Relaxed structures: SnSi7C8

A uniaxial stress strained SnSi7C8 along [11-20]. Positive strain is tensile. Indices refer to the conventional cell of the ordered crystal (R3m). The atoms and the rest of the lattice relaxed, so that the only stress is the imposed one.

SnSi7C8 (R3m), -1% uniaxial strain along [11-20], relaxed in PBE:
{"group": "Cm", "cell": {"a": 5.479, "b": 3.125, "c": 20.842, "beta": 95.08}, "sites": [["C", "2a", 0.0274, 0, 0.0918], ["C", "2a", 0.0378, 0.5, 0.6067], ["C", "2a", 0.1548, 0.5, 0.9698], ["C", "2a", 0.155, 0, 0.454], ["C", "2a", 0.2367, 0.5, 0.2131], ["C", "2a", 0.2823, 0, 0.8485], ["C", "2a", 0.4097, 0.5, 0.727], ["C", "2a", 0.4459, 0, 0.3346], ["Si", "2a", 0.1236, 0, 0.3647], ["Si", "2a", 0.1249, 0.5, 0.8786], ["Si", "2a", 0.2051, 0.5, 0.1218], ["Si", "2a", 0.2523, 0, 0.7571], ["Si", "2a", 0.3798, 0.5, 0.6355], ["Si", "2a", 0.4144, 0, 0.2433], ["Si", "2a", 0.4975, 0.5, 0.0002], ["Sn", "2a", 0.0019, 0.5, 0.5002]]}

SnSi7C8 (R3m), +1% uniaxial strain along [11-20], relaxed in PBE:
{"group": "Cm", "cell": {"a": 5.455, "b": 3.188, "c": 20.802, "beta": 94.96}, "sites": [["C", "2a", 0.0334, 0.5, 0.6067], ["C", "2a", 0.0339, 0, 0.092], ["C", "2a", 0.1477, 0, 0.4543], ["C", "2a", 0.1585, 0.5, 0.9699], ["C", "2a", 0.2388, 0.5, 0.2133], ["C", "2a", 0.2834, 0, 0.8485], ["C", "2a", 0.4083, 0.5, 0.727], ["C", "2a", 0.4438, 0, 0.3348], ["Si", "2a", 0.0027, 0, 0.0001], ["Si", "2a", 0.1195, 0, 0.3647], ["Si", "2a", 0.1275, 0.5, 0.8784], ["Si", "2a", 0.2095, 0.5, 0.1218], ["Si", "2a", 0.2524, 0, 0.757], ["Si", "2a", 0.3771, 0.5, 0.6354], ["Si", "2a", 0.4145, 0, 0.2433], ["Sn", "2a", 0.4981, 0, 0.4999]]}

SnSi7C8 (R3m), +2% uniaxial strain along [11-20], relaxed in PBE:
{"group": "Cm", "cell": {"a": 5.443, "b": 3.219, "c": 20.782, "beta": 94.9}, "sites": [["C", "2a", 0.0312, 0.5, 0.6067], ["C", "2a", 0.0371, 0, 0.092], ["C", "2a", 0.144, 0, 0.4544], ["C", "2a", 0.1605, 0.5, 0.97], ["C", "2a", 0.2398, 0.5, 0.2134], ["C", "2a", 0.284, 0, 0.8485], ["C", "2a", 0.4076, 0.5, 0.727], ["C", "2a", 0.4426, 0, 0.3348], ["Si", "2a", 0.0053, 0, 0.0001], ["Si", "2a", 0.1174, 0, 0.3647], ["Si", "2a", 0.1288, 0.5, 0.8784], ["Si", "2a", 0.2118, 0.5, 0.1218], ["Si", "2a", 0.2524, 0, 0.7569], ["Si", "2a", 0.3757, 0.5, 0.6353], ["Si", "2a", 0.4146, 0, 0.2433], ["Sn", "2a", 0.4962, 0, 0.4998]]}

SnSi7C8 (R3m), +2% uniaxial strain along [11-20], other dimensions held, relaxed in PBE:
{"group": "Cm", "cell": {"a": 5.467, "b": 3.219, "c": 20.822, "beta": 95.02}, "sites": [["C", "2a", 0.0318, 0.5, 0.6067], ["C", "2a", 0.0358, 0, 0.092], ["C", "2a", 0.1456, 0, 0.4544], ["C", "2a", 0.1597, 0.5, 0.97], ["C", "2a", 0.2395, 0.5, 0.2134], ["C", "2a", 0.2837, 0, 0.8485], ["C", "2a", 0.4077, 0.5, 0.727], ["C", "2a", 0.4433, 0, 0.3349], ["Si", "2a", 0.0042, 0, 0.0001], ["Si", "2a", 0.1185, 0, 0.3648], ["Si", "2a", 0.1281, 0.5, 0.8784], ["Si", "2a", 0.2109, 0.5, 0.1218], ["Si", "2a", 0.2522, 0, 0.7569], ["Si", "2a", 0.3759, 0.5, 0.6352], ["Si", "2a", 0.4147, 0, 0.2433], ["Sn", "2a", 0.4973, 0, 0.4997]]}
